Relaxed structures: SrAgIn

In SrAgIn, one Ag atom in 9 (next to 3 In and 6 Sr) was replaced by Li, Pd or Au. All runs used one cell of 27 atoms, in which the atoms and the lattice relaxed.

SrAgIn (P31m), relaxed in r2SCAN:
{"group": "P31m", "cell": {"a": 7.91, "c": 4.509}, "sites": [["Ag", "1a", 0, 0, 0.9997], ["Ag", "2b", "1/3", "2/3", 0.5002], ["In", "3c", 0, 0.7611, 0.4998], ["Sr", "3c", 0, 0.4123, 0.0001]]}

SrAgIn (P31m), relaxed in PBEsol:
{"group": "P31m", "cell": {"a": 7.793, "c": 4.468}, "sites": [["Ag", "1a", 0, 0, 0.0004], ["Ag", "2b", "1/3", "2/3", 0.4998], ["In", "3c", 0, 0.2407, 0.5002], ["Sr", "3c", 0, 0.5864, 0.9998]]}

SrAgIn (P31m), relaxed in HSE06:
{"group": "P31m", "cell": {"a": 7.956, "c": 4.561}, "sites": [["Ag", "1a", 0, 0, 0.9998], ["Ag", "2b", "1/3", "2/3", 0.5002], ["In", "3c", 0, 0.7619, 0.4998], ["Sr", "3c", 0, 0.412, 0.0001]]}

SrAgIn (P31m), relaxed in HSE12s:
{"group": "P31m", "cell": {"a": 7.969, "c": 4.576}, "sites": [["Ag", "1a", 0, 0, 0.0002], ["Ag", "2b", "1/3", "2/3", 0.4998], ["In", "3c", 0, 0.2376, 0.5002], ["Sr", "3c", 0, 0.5881, 0.9999]]}

Li substituting for Ag (next to 3 In and 6 Sr) in SrAgIn (P31m), 1 in 9, relaxed in r2SCAN:
{"group": "R3", "cell": {"a": 13.716, "c": 13.603}, "sites": [["Ag", "3a", 0, 0, 0.4998], ["Ag", "3a", 0, 0, 0.8337], ["Ag", "9b", 0.0007, 0.3336, 0.6668], ["Ag", "9b", 0.0016, 0.6719, 0.1666], ["In", "9b", 0.1566, 0.4139, 0.4998], ["In", "9b", 0.1582, 0.4114, 0.1678], ["In", "9b", 0.1608, 0.4174, 0.8326], ["Li", "3a", 0, 0, 0.1662], ["Sr", "9b", 0.058, 0.8623, 0.6667], ["Sr", "9b", 0.059, 0.8601, 0.9947], ["Sr", "9b", 0.06, 0.8612, 0.3384]]}

Li substituting for Ag (next to 3 In and 6 Sr) in SrAgIn (P31m), 1 in 9, relaxed in PBEsol:
{"group": "R3", "cell": {"a": 13.515, "c": 13.461}, "sites": [["Ag", "3a", 0, 0, 0.4994], ["Ag", "3a", 0, 0, 0.8339], ["Ag", "9b", 0.0002, 0.334, 0.3335], ["Ag", "9b", 0.0009, 0.6702, 0.1666], ["In", "9b", 0.1587, 0.4146, 0.5], ["In", "9b", 0.1596, 0.4123, 0.1674], ["In", "9b", 0.1611, 0.4165, 0.8328], ["Li", "3a", 0, 0, 0.1664], ["Sr", "9b", 0.0571, 0.8621, 0.6666], ["Sr", "9b", 0.0583, 0.8599, 0.9957], ["Sr", "9b", 0.059, 0.8606, 0.3376]]}

Li substituting for Ag (next to 3 In and 6 Sr) in SrAgIn (P31m), 1 in 9, relaxed in HSE06:
{"group": "R3", "cell": {"a": 13.77, "c": 13.789}, "sites": [["Ag", "3a", 0, 0, 0.1668], ["Ag", "3a", 0, 0, 0.8333], ["Ag", "9b", 0.0006, 0.3334, 0.0001], ["Ag", "9b", 0.0015, 0.6713, 0.4999], ["In", "9b", 0.1559, 0.4135, 0.8332], ["In", "9b", 0.1577, 0.4117, 0.5009], ["In", "9b", 0.1598, 0.4164, 0.1661], ["Li", "3a", 0, 0, 0.4996], ["Sr", "9b", 0.058, 0.8623, 0.0001], ["Sr", "9b", 0.0592, 0.8607, 0.3289], ["Sr", "9b", 0.06, 0.8616, 0.6709]]}

Li substituting for Ag (next to 3 In and 6 Sr) in SrAgIn (P31m), 1 in 9, relaxed in HSE12s:
{"group": "R3", "cell": {"a": 13.8, "c": 13.819}, "sites": [["Ag", "3a", 0, 0, 0.4999], ["Ag", "3a", 0, 0, 0.8335], ["Ag", "9b", 0.0005, 0.3334, 0.6668], ["Ag", "9b", 0.0014, 0.6711, 0.1666], ["In", "9b", 0.1557, 0.4133, 0.4999], ["In", "9b", 0.1575, 0.4117, 0.1675], ["In", "9b", 0.1595, 0.4161, 0.8328], ["Li", "3a", 0, 0, 0.1663], ["Sr", "9b", 0.0582, 0.8624, 0.6668], ["Sr", "9b", 0.0593, 0.8608, 0.9957], ["Sr", "9b", 0.0601, 0.8616, 0.3374]]}

Pd substituting for Ag (next to 3 In and 6 Sr) in SrAgIn (P31m), 1 in 9, relaxed in r2SCAN:
{"group": "R3", "cell": {"a": 13.628, "c": 13.527}, "sites": [["Ag", "3a", 0, 0, 0.5015], ["Ag", "3a", 0, 0, 0.8319], ["Ag", "9b", 0, 0.3328, 0.3335], ["Ag", "9b", 0.0002, 0.6652, 0.1666], ["In", "9b", 0.1591, 0.4127, 0.5005], ["In", "9b", 0.1601, 0.4145, 0.1663], ["In", "9b", 0.1625, 0.418, 0.8334], ["Pd", "3a", 0, 0, 0.1663], ["Sr", "9b", 0.057, 0.8647, 0.3294], ["Sr", "9b", 0.0579, 0.8652, 0.0032], ["Sr", "9b", 0.0584, 0.8617, 0.6673]]}

Pd substituting for Ag (next to 3 In and 6 Sr) in SrAgIn (P31m), 1 in 9, relaxed in PBEsol:
{"group": "R3", "cell": {"a": 13.427, "c": 13.409}, "sites": [["Ag", "3a", 0, 0, 0.1652], ["Ag", "3a", 0, 0, 0.8347], ["Ag", "9b", 0.0001, 0.6656, 0.4999], ["Ag", "9b", 0.0006, 0.3339, 0.3335], ["In", "9b", 0.1603, 0.4133, 0.8338], ["In", "9b", 0.1612, 0.4149, 0.4998], ["In", "9b", 0.1637, 0.4188, 0.1667], ["Pd", "3a", 0, 0, 0.4996], ["Sr", "9b", 0.0563, 0.8643, 0.6631], ["Sr", "9b", 0.0572, 0.8648, 0.3362], ["Sr", "9b", 0.0576, 0.8613, 0.0005]]}

Pd substituting for Ag (next to 3 In and 6 Sr) in SrAgIn (P31m), 1 in 9, relaxed in HSE06:
{"group": "R3", "cell": {"a": 13.698, "c": 13.681}, "sites": [["Ag", "3a", 0, 0, 0.1655], ["Ag", "3a", 0, 0, 0.8345], ["Ag", "9b", 0.0001, 0.6645, 0.4999], ["Ag", "9b", 0.0002, 0.3328, 0.6668], ["In", "9b", 0.1584, 0.4128, 0.834], ["In", "9b", 0.1599, 0.4147, 0.4994], ["In", "9b", 0.162, 0.4177, 0.1668], ["Pd", "3a", 0, 0, 0.4996], ["Sr", "9b", 0.0571, 0.8649, 0.6619], ["Sr", "9b", 0.0579, 0.8654, 0.3373], ["Sr", "9b", 0.0585, 0.8619, 0.0006]]}

Pd substituting for Ag (next to 3 In and 6 Sr) in SrAgIn (P31m), 1 in 9, relaxed in HSE12s:
{"group": "R3", "cell": {"a": 13.722, "c": 13.717}, "sites": [["Ag", "3a", 0, 0, 0.1656], ["Ag", "3a", 0, 0, 0.8344], ["Ag", "9b", 0.0002, 0.3328, 0.6668], ["Ag", "9b", 0.0024, 0.6691, 0.8332], ["In", "9b", 0.1581, 0.4127, 0.834], ["In", "9b", 0.1596, 0.4146, 0.4993], ["In", "9b", 0.1616, 0.4174, 0.1669], ["Pd", "3a", 0, 0, 0.4997], ["Sr", "9b", 0.0571, 0.865, 0.6617], ["Sr", "9b", 0.058, 0.8655, 0.3376], ["Sr", "9b", 0.0586, 0.8619, 0.0006]]}

Au substituting for Ag (next to 3 In and 6 Sr) in SrAgIn (P31m), 1 in 9, relaxed in r2SCAN:
{"group": "R3", "cell": {"a": 13.702, "c": 13.48}, "sites": [["Ag", "3a", 0, 0, 0.4995], ["Ag", "3a", 0, 0, 0.8335], ["Ag", "9b", 0.0005, 0.3333, 0.3334], ["Ag", "9b", 0.0023, 0.6682, 0.4999], ["Au", "3a", 0, 0, 0.1668], ["In", "9b", 0.1577, 0.4094, 0.8338], ["In", "9b", 0.1602, 0.4143, 0.1661], ["In", "9b", 0.1603, 0.4131, 0.5003], ["Sr", "9b", 0.0577, 0.8636, 0.3299], ["Sr", "9b", 0.058, 0.8642, 0.0036], ["Sr", "9b", 0.0583, 0.8625, 0.6663]]}

Au substituting for Ag (next to 3 In and 6 Sr) in SrAgIn (P31m), 1 in 9, relaxed in PBEsol:
{"group": "R3", "cell": {"a": 13.498, "c": 13.361}, "sites": [["Ag", "3a", 0, 0, 0.1667], ["Ag", "3a", 0, 0, 0.8329], ["Ag", "9b", 0.0001, 0.3337, 0.3335], ["Ag", "9b", 0.0017, 0.668, 0.8332], ["Au", "3a", 0, 0, 0.5001], ["In", "9b", 0.1595, 0.411, 0.167], ["In", "9b", 0.1611, 0.4136, 0.8336], ["In", "9b", 0.1613, 0.4147, 0.4996], ["Sr", "9b", 0.057, 0.8632, 0.6637], ["Sr", "9b", 0.0573, 0.8636, 0.3363], ["Sr", "9b", 0.0575, 0.8621, 0.9998]]}

Au substituting for Ag (next to 3 In and 6 Sr) in SrAgIn (P31m), 1 in 9, relaxed in HSE06:
{"group": "R3", "cell": {"a": 13.775, "c": 13.633}, "sites": [["Ag", "3a", 0, 0, 0.4995], ["Ag", "3a", 0, 0, 0.8335], ["Ag", "9b", 0.0001, 0.3338, 0.0001], ["Ag", "9b", 0.0024, 0.6684, 0.4999], ["Au", "3a", 0, 0, 0.1667], ["In", "9b", 0.1578, 0.4102, 0.8338], ["In", "9b", 0.1596, 0.414, 0.1661], ["In", "9b", 0.1597, 0.4128, 0.5003], ["Sr", "9b", 0.0578, 0.8638, 0.3298], ["Sr", "9b", 0.0582, 0.8642, 0.0036], ["Sr", "9b", 0.0585, 0.8627, 0.6665]]}

Au substituting for Ag (next to 3 In and 6 Sr) in SrAgIn (P31m), 1 in 9, relaxed in HSE12s:
{"group": "R3", "cell": {"a": 13.796, "c": 13.678}, "sites": [["Ag", "3a", 0, 0, 0.1669], ["Ag", "3a", 0, 0, 0.8329], ["Ag", "9b", 0.0001, 0.3338, 0.3334], ["Ag", "9b", 0.0025, 0.6685, 0.8333], ["Au", "3a", 0, 0, 0.5001], ["In", "9b", 0.1577, 0.4103, 0.1671], ["In", "9b", 0.1593, 0.4139, 0.4995], ["In", "9b", 0.1594, 0.4126, 0.8336], ["Sr", "9b", 0.0578, 0.8638, 0.663], ["Sr", "9b", 0.0582, 0.8643, 0.337], ["Sr", "9b", 0.0586, 0.8627, 0.9999]]}
